Crystal record: Y2GaAl4Si (Amm2)

Y2GaAl4Si was modelled from La2GaAl5 (Amm2) by replacing 20% of the Al by Si in an ordered pattern, then replacing La by Y.

How was it computed?
r2SCAN: meta-GGA DFT, gave the structure
PBEsol: plane-wave DFT, relaxed for itself
SevenNet-l3i5: machine-learned potential, relaxed for itself

Computing times, on virtual CPUs of a shared AMD EPYC server
Method | k-points | One run
r2SCAN | 8×7×7 | 2 min on 1 CPU
PBEsol | 8×7×7 | 40 s on 2 CPUs
HSE06 | 7×6×6 | 2.3 min on 16 CPUs
SevenNet-l3i5 | n/a | under 1 s on 1 CPU
One run is the wall time to compute the 8-atom cell from scratch, at fixed geometry with those k-points, plus any analysis of its bands, orbitals and charges, which differs between methods.

r2SCAN: This metal's shear constants change too much with the k-mesh or smearing to give. The density of states is a broadened average over interpolated bands, and can be 20% or more from the value at the Fermi level itself.

Where are the atoms?
The crystal is orthorhombic (Amm2). Its primitive cell in fractional coordinates:
a, b, c = 4.553, 6.261, 6.261 Å; α, β, γ = 58.4°, 90°, 90°
Si 0.5 0.1971 0.1971
Al 0 0.4847 0.0399
Al 0 0.0399 0.4847
Al 0.5 0.6213 0.1775
Al 0.5 0.1775 0.6213
Ga 0 0.474 0.474
Y 0 0.0075 0.0075
Y 0.5 0.6575 0.6575

What is known of its stability?
At 0 K, PBEsol finds no imaginary vibration at the zone centre.

What does the calculation predict?
Property | r2SCAN | PBEsol | SevenNet-l3i5
Formation energy (eV/atom) | −0.486 | −0.492 | −0.496
Volume per atom (Å³) | 19.00 | 18.54 | 19.14
Bulk modulus (GPa) | 77 | 81 | 82
Density of states at E_F (states/eV per atom) | 0.22 | 0.23 | n/a
Shear modulus (GPa) | n/a | 40 | 28
Debye temperature from elasticity (K) | n/a | 382 | 326
Highest phonon at Γ (cm⁻¹) | n/a | 326 | 310

It has no band gap in r2SCAN, and the states at the Fermi level are mainly Y d and Al p. It has none in HSE06 either.